Relaxed structures: W2MoGeSi5

Biaxial strain was applied to W2MoGeSi5 in the (001) plane. Positive strain is tensile. Indices refer to the conventional cell of the ordered crystal (Fmm2). The atoms and the rest of the lattice relaxed, so that the only stress is the imposed one.

W2MoGeSi5 (Fmm2), +0.8% biaxial strain in the (001) plane, relaxed in LDA (GPAW):
{"group": "Fmm2", "cell": {"a": 4.56, "b": 13.699, "c": 7.809}, "sites": [["Ge", "4a", 0, 0, 0.0004], ["Mo", "4a", 0, 0, 0.3343], ["Si", "4a", 0, 0, 0.6692], ["Si", "8c", 0, 0.166, 0.4974], ["Si", "8c", 0, 0.1686, 0.169], ["W", "8c", 0, 0.1674, 0.8317]]}

W2MoGeSi5 (Fmm2), +1.6% biaxial strain in the (001) plane, relaxed in LDA (GPAW):
{"group": "Fmm2", "cell": {"a": 4.597, "b": 13.808, "c": 7.788}, "sites": [["Ge", "4a", 0, 0, 0.0002], ["Mo", "4a", 0, 0, 0.3343], ["Si", "4a", 0, 0, 0.6692], ["Si", "8c", 0, 0.166, 0.4972], ["Si", "8c", 0, 0.1688, 0.1692], ["W", "8c", 0, 0.1674, 0.8318]]}

W2MoGeSi5 (Fmm2), +2.4% biaxial strain in the (001) plane, relaxed in LDA (GPAW):
{"group": "Fmm2", "cell": {"a": 4.633, "b": 13.916, "c": 7.768}, "sites": [["Ge", "4a", 0, 0, 0.0001], ["Mo", "4a", 0, 0, 0.3344], ["Si", "4a", 0, 0, 0.6692], ["Si", "8c", 0, 0.166, 0.4971], ["Si", "8c", 0, 0.1689, 0.1693], ["W", "8c", 0, 0.1674, 0.8318]]}

W2MoGeSi5 (Fmm2), +2.4% biaxial strain in the (001) plane, other dimensions held, relaxed in LDA (GPAW):
{"group": "Fmm2", "cell": {"a": 4.633, "b": 13.916, "c": 7.832}, "sites": [["Ge", "4a", 0, 0, 0], ["Mo", "4a", 0, 0, 0.3344], ["Si", "4a", 0, 0, 0.6695], ["Si", "8c", 0, 0.166, 0.4969], ["Si", "8c", 0, 0.1689, 0.1695], ["W", "8c", 0, 0.1674, 0.8317]]}
